Relaxed structures: ScZrAl

In ScZrAl, every Al atom was replaced by Zn or Ga. Each began in the structure of ScZrAl, and the atoms and the lattice relaxed within its symmetry.

ScZrAl (P4/nmm), relaxed in PBEsol (our DFT code):
{"group": "P4/nmm", "origin": 2, "cell": {"a": 3.092, "c": 12.759}, "sites": [["Al", "2c", 0.25, 0.25, 0.2509], ["Sc", "2c", 0.25, 0.25, 0.9046], ["Zr", "2c", 0.25, 0.25, 0.5917]]}

ScZrAl (P4/nmm), relaxed in optB86b-vdW (VASP):
{"group": "P4/nmm", "origin": 2, "cell": {"a": 3.107, "c": 12.814}, "sites": [["Al", "2c", 0.25, 0.25, 0.2506], ["Sc", "2c", 0.25, 0.25, 0.9048], ["Zr", "2c", 0.25, 0.25, 0.5917]]}

ScZrAl (P4/nmm), relaxed in mBEEF (VASP):
{"group": "P4/nmm", "origin": 2, "cell": {"a": 3.12, "c": 12.855}, "sites": [["Al", "2c", 0.25, 0.25, 0.2533], ["Sc", "2c", 0.25, 0.25, 0.9024], ["Zr", "2c", 0.25, 0.25, 0.5911]]}

ScZrAl (P4/nmm), relaxed in r2SCAN+D3(BJ)-ATM (our DFT code):
{"group": "P4/nmm", "origin": 2, "cell": {"a": 3.107, "c": 12.871}, "sites": [["Al", "2c", 0.25, 0.25, 0.2517], ["Sc", "2c", 0.25, 0.25, 0.9025], ["Zr", "2c", 0.25, 0.25, 0.5916]]}

ScZrAl (P4/nmm), relaxed in HSE06 (our DFT code):
{"group": "P4/nmm", "origin": 2, "cell": {"a": 3.131, "c": 12.864}, "sites": [["Al", "2c", 0.25, 0.25, 0.2532], ["Sc", "2c", 0.25, 0.25, 0.8995], ["Zr", "2c", 0.25, 0.25, 0.5898]]}

ScZrAl (P4/nmm), relaxed in HISS (our DFT code):
{"group": "P4/nmm", "origin": 2, "cell": {"a": 3.11, "c": 13.095}, "sites": [["Al", "2c", 0.25, 0.25, 0.2548], ["Sc", "2c", 0.25, 0.25, 0.8958], ["Zr", "2c", 0.25, 0.25, 0.5885]]}

ScZrAl (P4/nmm), relaxed in LDA (CP2K):
{"group": "P4/nmm", "origin": 2, "cell": {"a": 3.051, "c": 12.685}, "sites": [["Al", "2c", 0.25, 0.25, 0.2502], ["Sc", "2c", 0.25, 0.25, 0.9044], ["Zr", "2c", 0.25, 0.25, 0.5922]]}

ScZrZn (P4/nmm), relaxed in PBEsol (our DFT code):
{"group": "P4/nmm", "origin": 2, "cell": {"a": 3.228, "c": 11.404}, "sites": [["Sc", "2c", 0.25, 0.25, 0.8984], ["Zn", "2c", 0.25, 0.25, 0.2503], ["Zr", "2c", 0.25, 0.25, 0.5915]]}

ScZrZn (P4/nmm), relaxed in optB86b-vdW (VASP):
{"group": "P4/nmm", "origin": 2, "cell": {"a": 3.247, "c": 11.455}, "sites": [["Sc", "2c", 0.25, 0.25, 0.8995], ["Zn", "2c", 0.25, 0.25, 0.2493], ["Zr", "2c", 0.25, 0.25, 0.5914]]}

ScZrZn (P4/nmm), relaxed in r2SCAN+D3(BJ)-ATM (our DFT code):
{"group": "P4/nmm", "origin": 2, "cell": {"a": 3.25, "c": 11.521}, "sites": [["Sc", "2c", 0.25, 0.25, 0.8965], ["Zn", "2c", 0.25, 0.25, 0.2513], ["Zr", "2c", 0.25, 0.25, 0.5916]]}

ScZrZn (P4/nmm), relaxed in HSE06 (our DFT code):
{"group": "P4/nmm", "origin": 2, "cell": {"a": 3.269, "c": 11.707}, "sites": [["Sc", "2c", 0.25, 0.25, 0.8955], ["Zn", "2c", 0.25, 0.25, 0.2542], ["Zr", "2c", 0.25, 0.25, 0.5891]]}

ScZrZn (P4/nmm), relaxed in HISS (our DFT code):
{"group": "P4/nmm", "origin": 2, "cell": {"a": 3.271, "c": 11.704}, "sites": [["Sc", "2c", 0.25, 0.25, 0.8942], ["Zn", "2c", 0.25, 0.25, 0.2557], ["Zr", "2c", 0.25, 0.25, 0.5889]]}

ScZrZn (P4/nmm), relaxed in LDA (CP2K):
{"group": "P4/nmm", "origin": 2, "cell": {"a": 3.198, "c": 11.233}, "sites": [["Sc", "2c", 0.25, 0.25, 0.8989], ["Zn", "2c", 0.25, 0.25, 0.2485], ["Zr", "2c", 0.25, 0.25, 0.5923]]}

ScZrGa (P4/nmm), relaxed in PBEsol (our DFT code):
{"group": "P4/nmm", "origin": 2, "cell": {"a": 3.103, "c": 12.399}, "sites": [["Ga", "2c", 0.25, 0.25, 0.2499], ["Sc", "2c", 0.25, 0.25, 0.9004], ["Zr", "2c", 0.25, 0.25, 0.594]]}

ScZrGa (P4/nmm), relaxed in optB86b-vdW (VASP):
{"group": "P4/nmm", "origin": 2, "cell": {"a": 3.121, "c": 12.44}, "sites": [["Ga", "2c", 0.25, 0.25, 0.2494], ["Sc", "2c", 0.25, 0.25, 0.9009], ["Zr", "2c", 0.25, 0.25, 0.5938]]}

ScZrGa (P4/nmm), relaxed in mBEEF (VASP):
{"group": "P4/nmm", "origin": 2, "cell": {"a": 3.139, "c": 12.493}, "sites": [["Ga", "2c", 0.25, 0.25, 0.2503], ["Sc", "2c", 0.25, 0.25, 0.8999], ["Zr", "2c", 0.25, 0.25, 0.5936]]}

ScZrGa (P4/nmm), relaxed in r2SCAN+D3(BJ)-ATM (our DFT code):
{"group": "P4/nmm", "origin": 2, "cell": {"a": 3.132, "c": 12.433}, "sites": [["Ga", "2c", 0.25, 0.25, 0.2504], ["Sc", "2c", 0.25, 0.25, 0.8986], ["Zr", "2c", 0.25, 0.25, 0.5935]]}

ScZrGa (P4/nmm), relaxed in HSE06 (our DFT code):
{"group": "P4/nmm", "origin": 2, "cell": {"a": 3.147, "c": 12.525}, "sites": [["Ga", "2c", 0.25, 0.25, 0.2521], ["Sc", "2c", 0.25, 0.25, 0.8963], ["Zr", "2c", 0.25, 0.25, 0.5913]]}

ScZrGa (P4/nmm), relaxed in HISS (our DFT code):
{"group": "P4/nmm", "origin": 2, "cell": {"a": 3.155, "c": 12.487}, "sites": [["Ga", "2c", 0.25, 0.25, 0.2536], ["Sc", "2c", 0.25, 0.25, 0.8939], ["Zr", "2c", 0.25, 0.25, 0.5909]]}

ScZrGa (P4/nmm), relaxed in LDA (CP2K):
{"group": "P4/nmm", "origin": 2, "cell": {"a": 3.066, "c": 12.301}, "sites": [["Ga", "2c", 0.25, 0.25, 0.2487], ["Sc", "2c", 0.25, 0.25, 0.9003], ["Zr", "2c", 0.25, 0.25, 0.5946]]}

ScZrZn (P4/nmm), held on the lattice of ScZrAl, relaxed in r2SCAN (our DFT code):
{"group": "P4/nmm", "origin": 2, "cell": {"a": 3.124, "c": 12.901}, "sites": [["Sc", "2c", 0.25, 0.25, 0.8994], ["Zn", "2c", 0.25, 0.25, 0.2518], ["Zr", "2c", 0.25, 0.25, 0.5904]]}

ScZrZn (P4/nmm), held on the lattice of ScZrAl, relaxed in PBEsol (our DFT code):
{"group": "P4/nmm", "origin": 2, "cell": {"a": 3.092, "c": 12.759}, "sites": [["Sc", "2c", 0.25, 0.25, 0.9012], ["Zn", "2c", 0.25, 0.25, 0.2508], ["Zr", "2c", 0.25, 0.25, 0.5912]]}

ScZrZn (P4/nmm), held on the lattice of ScZrAl, relaxed in optB86b-vdW (VASP):
{"group": "P4/nmm", "origin": 2, "cell": {"a": 3.107, "c": 12.811}, "sites": [["Sc", "2c", 0.25, 0.25, 0.9023], ["Zn", "2c", 0.25, 0.25, 0.25], ["Zr", "2c", 0.25, 0.25, 0.5908]]}

ScZrZn (P4/nmm), held on the lattice of ScZrAl, relaxed in mBEEF (VASP):
{"group": "P4/nmm", "origin": 2, "cell": {"a": 3.12, "c": 12.855}, "sites": [["Sc", "2c", 0.25, 0.25, 0.9024], ["Zn", "2c", 0.25, 0.25, 0.2477], ["Zr", "2c", 0.25, 0.25, 0.5902]]}

ScZrZn (P4/nmm), held on the lattice of ScZrAl, relaxed in r2SCAN+D3(BJ)-ATM (our DFT code):
{"group": "P4/nmm", "origin": 2, "cell": {"a": 3.108, "c": 12.868}, "sites": [["Sc", "2c", 0.25, 0.25, 0.8997], ["Zn", "2c", 0.25, 0.25, 0.2515], ["Zr", "2c", 0.25, 0.25, 0.5908]]}

ScZrZn (P4/nmm), held on the lattice of ScZrAl, relaxed in HSE06 (our DFT code):
{"group": "P4/nmm", "origin": 2, "cell": {"a": 3.131, "c": 12.858}, "sites": [["Sc", "2c", 0.25, 0.25, 0.8989], ["Zn", "2c", 0.25, 0.25, 0.2527], ["Zr", "2c", 0.25, 0.25, 0.5877]]}

ScZrZn (P4/nmm), held on the lattice of ScZrAl, relaxed in HISS (our DFT code):
{"group": "P4/nmm", "origin": 2, "cell": {"a": 3.11, "c": 13.098}, "sites": [["Sc", "2c", 0.25, 0.25, 0.8977], ["Zn", "2c", 0.25, 0.25, 0.2534], ["Zr", "2c", 0.25, 0.25, 0.5873]]}

ScZrZn (P4/nmm), held on the lattice of ScZrAl, relaxed in LDA (CP2K):
{"group": "P4/nmm", "origin": 2, "cell": {"a": 3.051, "c": 12.683}, "sites": [["Sc", "2c", 0.25, 0.25, 0.9012], ["Zn", "2c", 0.25, 0.25, 0.2495], ["Zr", "2c", 0.25, 0.25, 0.592]]}
